Relaxed structures: Zr4TiZn5

In Zr4TiZn5, every Zn atom was replaced by Mg or In. Each began in the structure of Zr4TiZn5, and the atoms and the lattice relaxed within its symmetry.

Zr4TiZn5 (P4/mmm), relaxed in PBEsol (VASP):
{"group": "P4/mmm", "cell": {"a": 3.249, "c": 16.358}, "sites": [["Ti", "1a", 0, 0, 0], ["Zn", "1d", 0.5, 0.5, 0.5], ["Zn", "2h", 0.5, 0.5, 0.0868], ["Zn", "2h", 0.5, 0.5, 0.2947], ["Zr", "2g", 0, 0, 0.1925], ["Zr", "2g", 0, 0, 0.3973]]}

Zr4TiMg5 (P4/mmm), relaxed in PBEsol (VASP):
{"group": "P4/mmm", "cell": {"a": 3.445, "c": 17.415}, "sites": [["Mg", "1d", 0.5, 0.5, 0.5], ["Mg", "2h", 0.5, 0.5, 0.0907], ["Mg", "2h", 0.5, 0.5, 0.2958], ["Ti", "1a", 0, 0, 0], ["Zr", "2g", 0, 0, 0.1939], ["Zr", "2g", 0, 0, 0.3977]]}

Zr4TiIn5 (P4/mmm), relaxed in PBEsol (VASP):
{"group": "P4/mmm", "cell": {"a": 3.084, "c": 21.774}, "sites": [["In", "1d", 0.5, 0.5, 0.5], ["In", "2h", 0.5, 0.5, 0.0923], ["In", "2h", 0.5, 0.5, 0.2961], ["Ti", "1a", 0, 0, 0], ["Zr", "2g", 0, 0, 0.194], ["Zr", "2g", 0, 0, 0.3982]]}
